Relaxed structures: In2AlPSb2

In In2AlPSb2, every Al atom was replaced by B or Ga. Each began in the structure of In2AlPSb2, and the atoms and the lattice relaxed within its symmetry.

In2GaPSb2 (Imm2), held on the lattice of In2AlPSb2, relaxed in PBEsol (VASP):
{"group": "Imm2", "cell": {"a": 4.343, "b": 4.392, "c": 18.46}, "sites": [["Ga", "2a", 0, 0, 0.6772], ["In", "2a", 0, 0, 0.0034], ["In", "2a", 0, 0, 0.3179], ["P", "2b", 0, 0.5, 0.2427], ["Sb", "2b", 0, 0.5, 0.5972], ["Sb", "2b", 0, 0.5, 0.9117]]}
